Relaxed structures: MnNiP

The amount of Pt in MnNiP was varied, by putting it in place of one Ni atom in cells of 27 and 18 atoms. In each cell the atoms and the lattice relaxed.

Pt substituting for Ni in MnNiP (P-62m), 11.1% Pt, spin-polarized, relaxed in PBEsol:
27
Lattice="2.9358 -5.0173 3.4314 2.9358 5.0173 3.4314 -5.8682 0 3.4284" pbc="T T T"
P -0.044 0 0.05
Mn 1.195 -1.995 3.429
P 0.042 0 3.433
Mn 1.195 1.995 3.429
Mn -2.283 0 3.47
P 0.094 -3.251 5.124
P -2.941 -1.673 5.13
Ni -0.776 -1.285 5.125
Ni -4.349 0 5.13
Ni -0.776 1.285 5.125
P -2.941 1.673 5.13
P 0.094 3.251 5.124
Ni 2.203 -3.722 5.175
P 2.934 -1.66 5.171
Ni 1.513 0 5.157
P 2.934 1.66 5.171
Ni 2.203 3.722 5.175
Mn 1.107 -2.03 6.839
P -0.066 0 6.816
Mn 3.572 0 6.827
Mn 1.107 2.03 6.839
Mn -1.823 -2.961 6.886
Mn -2.359 0 6.852
Mn -1.823 2.961 6.886
Ni -0.774 -1.291 8.571
Pt 1.583 0 8.589
Ni -0.774 1.291 8.571

Pt substituting for Ni in MnNiP (P-62m), 16.7% Pt, spin-polarized, relaxed in PBEsol:
{"group": "Amm2", "cell": {"a": 6.884, "b": 10.037, "c": 5.921}, "sites": [["Mn", "4c", 0.2414, 0, 0.6085], ["Mn", "8f", 0.2436, 0.2032, 0.1894], ["Ni", "2a", 0, 0, 0.2571], ["Ni", "4d", 0, 0.13, 0.8673], ["Ni", "4e", 0.5, 0.127, 0.8719], ["P", "4c", 0.2418, 0, 0.9943], ["P", "4d", 0, 0.1658, 0.4977], ["P", "4e", 0.5, 0.1757, 0.5169], ["Pt", "2b", 0.5, 0, 0.2721]]}
